Relaxed structures: UB12

In UB12, every U atom was replaced by Y, Zr or Lu. Each began in the structure of UB12, and the atoms and the lattice relaxed within its symmetry.

UB12 (Fm-3m), relaxed in PBEsol+SOC (our DFT code):
{"group": "Fm-3m", "cell": {"a": 7.411}, "sites": [["B", "48i", 0, 0.1696, 0.3304], ["U", "4a", 0, 0, 0]]}

UB12 (Fm-3m), relaxed in r2SCAN+D3(BJ) (our DFT code):
{"group": "Fm-3m", "cell": {"a": 7.414}, "sites": [["B", "48i", 0, 0.1697, 0.3303], ["U", "4a", 0, 0, 0]]}

UB12 (Fm-3m), relaxed in r2SCAN-L (VASP):
{"group": "Fm-3m", "cell": {"a": 7.448}, "sites": [["B", "48i", 0, 0.1698, 0.3302], ["U", "4a", 0, 0, 0]]}

UB12 (Fm-3m), relaxed in HSE06 (our DFT code):
{"group": "Fm-3m", "cell": {"a": 7.399}, "sites": [["B", "48i", 0, 0.1698, 0.3302], ["U", "4a", 0, 0, 0]]}

YB12 (Fm-3m), relaxed in PBEsol+SOC (our DFT code):
{"group": "Fm-3m", "cell": {"a": 7.458}, "sites": [["B", "48i", 0, 0.1688, 0.3312], ["Y", "4a", 0, 0, 0]]}

YB12 (Fm-3m), relaxed in r2SCAN+D3(BJ) (our DFT code):
{"group": "Fm-3m", "cell": {"a": 7.465}, "sites": [["B", "48i", 0, 0.1689, 0.3311], ["Y", "4a", 0, 0, 0]]}

YB12 (Fm-3m), relaxed in r2SCAN-L (VASP):
{"group": "Fm-3m", "cell": {"a": 7.484}, "sites": [["B", "48i", 0, 0.1691, 0.3309], ["Y", "4a", 0, 0, 0]]}

YB12 (Fm-3m), relaxed in HSE06 (our DFT code):
{"group": "Fm-3m", "cell": {"a": 7.466}, "sites": [["B", "48i", 0, 0.1688, 0.3312], ["Y", "4a", 0, 0, 0]]}

ZrB12 (Fm-3m), relaxed in PBEsol+SOC (our DFT code):
{"group": "Fm-3m", "cell": {"a": 7.364}, "sites": [["B", "48i", 0, 0.1695, 0.3305], ["Zr", "4a", 0, 0, 0]]}

ZrB12 (Fm-3m), relaxed in r2SCAN+D3(BJ) (our DFT code):
{"group": "Fm-3m", "cell": {"a": 7.366}, "sites": [["B", "48i", 0, 0.1696, 0.3304], ["Zr", "4a", 0, 0, 0]]}

LuB12 (Fm-3m), relaxed in PBEsol+SOC (our DFT code):
{"group": "Fm-3m", "cell": {"a": 7.413}, "sites": [["B", "48i", 0, 0.1691, 0.3309], ["Lu", "4a", 0, 0, 0]]}

LuB12 (Fm-3m), relaxed in r2SCAN+D3(BJ) (our DFT code):
{"group": "Fm-3m", "cell": {"a": 7.417}, "sites": [["B", "48i", 0, 0.1692, 0.3308], ["Lu", "4a", 0, 0, 0]]}

YB12 (Fm-3m), held on the lattice of UB12, relaxed in r2SCAN (our DFT code):
{"group": "Fm-3m", "cell": {"a": 7.44}, "sites": [["B", "48i", 0, 0.1689, 0.3311], ["Y", "4a", 0, 0, 0]]}

YB12 (Fm-3m), held on the lattice of UB12, relaxed in PBEsol (our DFT code):
{"group": "Fm-3m", "cell": {"a": 7.408}, "sites": [["B", "48i", 0, 0.1689, 0.3311], ["Y", "4a", 0, 0, 0]]}

YB12 (Fm-3m), held on the lattice of UB12, relaxed in PBEsol+SOC (our DFT code):
{"group": "Fm-3m", "cell": {"a": 7.411}, "sites": [["B", "48i", 0, 0.1689, 0.3311], ["Y", "4a", 0, 0, 0]]}

YB12 (Fm-3m), held on the lattice of UB12, relaxed in r2SCAN+D3(BJ) (our DFT code):
{"group": "Fm-3m", "cell": {"a": 7.414}, "sites": [["B", "48i", 0, 0.1689, 0.3311], ["Y", "4a", 0, 0, 0]]}

YB12 (Fm-3m), held on the lattice of UB12, relaxed in r2SCAN-L (VASP):
{"group": "Fm-3m", "cell": {"a": 7.448}, "sites": [["B", "48i", 0, 0.1691, 0.3309], ["Y", "4a", 0, 0, 0]]}

YB12 (Fm-3m), held on the lattice of UB12, relaxed in HSE06 (our DFT code):
{"group": "Fm-3m", "cell": {"a": 7.399}, "sites": [["B", "48i", 0, 0.1688, 0.3312], ["Y", "4a", 0, 0, 0]]}
